Cubic TiIr5 from first principles

This crystal was modelled from HfCo5 (F-43m) by replacing Hf by Ti, then replacing Co by Ir.

Method
The geometry is from r2SCAN (our DFT code, 500 eV cutoff) under symmetry constraints. Single-point runs followed with the hybrid HSE06 (VASP). Values from PBEsol (our DFT code) and the machine-learned potential SevenNet-l3i5 follow a separate relaxation.

Computing times, on virtual CPUs of a shared AMD EPYC server
Method | k-points | One run
r2SCAN (our DFT code) | 10×10×10 | 61 s on 1 CPU
PBEsol (our DFT code) | 10×10×10 | 45 s on 1 CPU
mTASK (VASP) | 10×10×10 | not given
r2SCAN (our DFT code, second run) | 10×10×10 | 54 s on 1 CPU
HSE06 (VASP) | 8×8×8 | not given
HSEsol (VASP) | 8×8×8 | not given
SevenNet-l3i5 | n/a | under 1 s on 1 CPU
PBEsol+DMFT (w2dynamics) | 14×14×14 | not given
One run is the wall time to compute the 6-atom cell from scratch, at fixed geometry with those k-points, plus any analysis of its bands, orbitals and charges, which differs between methods. HSE06 (VASP) takes its exact exchange from every second k-point along each axis. HSEsol (VASP) takes its exact exchange from every second k-point along each axis. DMFT's k-points and times are for primitive cells, which can have fewer atoms, and one run covers its bands and all the iterations of its loop.

A machine-learned potential finds that this structure, once disturbed, distorts and gains at least 502 meV per atom. HSE06 tends to make a metal's bands too wide and its moments too large, so a GGA is often nearer to measurement. The density of states is a broadened average over interpolated bands, and can be 20% or more from the value at the Fermi level itself.

Structure
The crystal is cubic (F-43m). Its primitive cell in POSCAR format:
TiIr5
1.0
-2.5405 -2.5405 3.5928
0 -5.0809 0
2.5405 -2.5405 3.5928
Ir Ti
5 1
Direct
0.75 0.75 0.75
0.3757 0.8729 0.3757
0.3757 0.3757 0.8729
0.3757 0.3757 0.3757
0.8729 0.3757 0.3757
0 0 0

Properties
Method | Formation energy (eV/atom) | Volume per atom (Å³) | Density of states at E_F (states/eV per atom) | Highest phonon at Γ (cm⁻¹)
r2SCAN | 0.115 | 15.46 | 1.34 | n/a
HSE06 | n/a | n/a | 0.80 | n/a
PBEsol | 0.156 | 15.28 | 1.47 | 310
SevenNet-l3i5 | 0.023 | 15.81 | n/a | 214

It has no band gap in r2SCAN, and the states at the Fermi level are mainly Ir d. It has none in HSE06 or HSEsol either. The hybrid HSE06 in our DFT code has no result, as its electronic state failed the program's own checks. The hybrid HSEsol in our DFT code has no result, as its electronic state failed the program's own checks. Dynamical mean-field theory (PBEsol+DMFT in w2dynamics; U = 3.7 eV and J = 0.57 eV on Ti d) describes the paramagnet at 600 K. Such results depend on U and J. The paramagnet is a Fermi liquid. It has a mass enhancement of 1.0 and no large unscreened d moment.

Stability
At 0 K, r2SCAN finds a vibration that is very soft or unstable. In r2SCAN it is unstable against its elements.